Relaxed structures: HfWC

In HfWC, every C atom was replaced by B or Si. Each began in the structure of HfWC, and the atoms and the lattice relaxed within its symmetry.

HfWC (P3m1), relaxed in WC (GPAW):
{"group": "P3m1", "cell": {"a": 3.1, "c": 4.997}, "sites": [["C", "1a", 0, 0, 0.0121], ["Hf", "1b", "1/3", "2/3", 0.7406], ["W", "1c", "2/3", "1/3", 0.2473]]}

HfWC (P3m1), relaxed in vdW-DF2 (SIESTA):
{"group": "P3m1", "cell": {"a": 3.177, "c": 5.098}, "sites": [["C", "1a", 0, 0, 0.0104], ["Hf", "1b", "1/3", "2/3", 0.739], ["W", "1c", "2/3", "1/3", 0.2506]]}

HfWB (P3m1), relaxed in WC (GPAW):
{"group": "P3m1", "cell": {"a": 3.149, "c": 5.069}, "sites": [["B", "1a", 0, 0, 0.02], ["Hf", "1b", "1/3", "2/3", 0.7263], ["W", "1c", "2/3", "1/3", 0.2537]]}

HfWB (P3m1), relaxed in r2SCAN (VASP):
{"group": "P3m1", "cell": {"a": 3.165, "c": 5.076}, "sites": [["B", "1a", 0, 0, 0.0205], ["Hf", "1b", "1/3", "2/3", 0.7259], ["W", "1c", "2/3", "1/3", 0.2536]]}

HfWSi (P3m1), relaxed in WC (GPAW):
{"group": "P3m1", "cell": {"a": 3.281, "c": 5.642}, "sites": [["Hf", "1b", "1/3", "2/3", 0.6782], ["Si", "1a", 0, 0, 0.0193], ["W", "1c", "2/3", "1/3", 0.3024]]}

HfWSi (P3m1), relaxed in r2SCAN (VASP):
{"group": "P3m1", "cell": {"a": 3.312, "c": 5.606}, "sites": [["Hf", "1b", "1/3", "2/3", 0.6813], ["Si", "1a", 0, 0, 0.0201], ["W", "1c", "2/3", "1/3", 0.2987]]}

HfWSi (P3m1), relaxed in vdW-DF2 (SIESTA):
{"group": "P3m1", "cell": {"a": 3.402, "c": 5.677}, "sites": [["Hf", "1b", "1/3", "2/3", 0.6802], ["Si", "1a", 0, 0, 0.0193], ["W", "1c", "2/3", "1/3", 0.3005]]}

HfWB (P3m1), held on the lattice of HfWC, relaxed in PBEsol (VASP):
{"group": "P3m1", "cell": {"a": 3.093, "c": 4.989}, "sites": [["B", "1a", 0, 0, 0.018], ["Hf", "1b", "1/3", "2/3", 0.7251], ["W", "1c", "2/3", "1/3", 0.257]]}

HfWB (P3m1), held on the lattice of HfWC, relaxed in WC (GPAW):
{"group": "P3m1", "cell": {"a": 3.1, "c": 4.998}, "sites": [["B", "1a", 0, 0, 0.0188], ["Hf", "1b", "1/3", "2/3", 0.7247], ["W", "1c", "2/3", "1/3", 0.2565]]}

HfWB (P3m1), held on the lattice of HfWC, relaxed in r2SCAN (VASP):
{"group": "P3m1", "cell": {"a": 3.11, "c": 5.006}, "sites": [["B", "1a", 0, 0, 0.0191], ["Hf", "1b", "1/3", "2/3", 0.7244], ["W", "1c", "2/3", "1/3", 0.2565]]}
